Crystal record: MgSnN2 (P-6m2)

This crystal was modelled from MgGeN2 (P-6m2; itself made from AlN by substitution) by replacing Ge by Sn.

GPAW relaxed the cell in PBEsol, with GPAW's PBE PAW data sets, plane waves to 850 eV, Gaussian smearing of 0.1 eV. A copy was also relaxed with the machine-learned potential PET-OMat-S and PBE+D3(BJ) (VASP).

Computing times, on virtual CPUs of a shared server
Method | k-points | One run
PBEsol (GPAW) | 12×12×9 | 1.9 min on 2 CPUs
PBE+D3(BJ) (VASP) | 12×12×9 | not given
r2SCAN+D3(BJ) (VASP) | 12×12×9 | not given
PET-OMat-S | n/a | under 1 s on 1 CPU
One run is the wall time to compute the 4-atom cell from scratch, at fixed geometry with those k-points, plus any analysis of its bands, orbitals and charges, which differs between methods.

The density of states is a broadened average over interpolated bands, and can be 20% or more from the value at the Fermi level itself. The orbitals' densities at the program's own Fermi level add up to more than the PBEsol density of states. Two such values in three are over 10% too low, and some by half.

The crystal is hexagonal (P-6m2). Its primitive cell in extended XYZ format, in Å:
4
Lattice="3.6961 0 0 -1.8481 3.2009 0 0 0 4.3541" pbc="T T T"
N 0 0 0
N 0 2.134 2.177
Mg 0 0 2.177
Sn 0 2.134 0

Method | Formation energy (eV/atom) | Volume per atom (Å³) | Bulk modulus (GPa) | Density of states at E_F (states/eV per atom)
PBEsol | −0.300 | 12.88 | n/a | 0.04
PET-OMat-S | −0.243 | 13.33 | 131 | n/a
PBE+D3(BJ) | −0.342 | 12.97 | n/a | 0.04

It has no band gap in PBEsol, and the states at the Fermi level are mainly N p.

At 0 K, PET-OMat-S finds no imaginary vibration in a supercell of 32 atoms.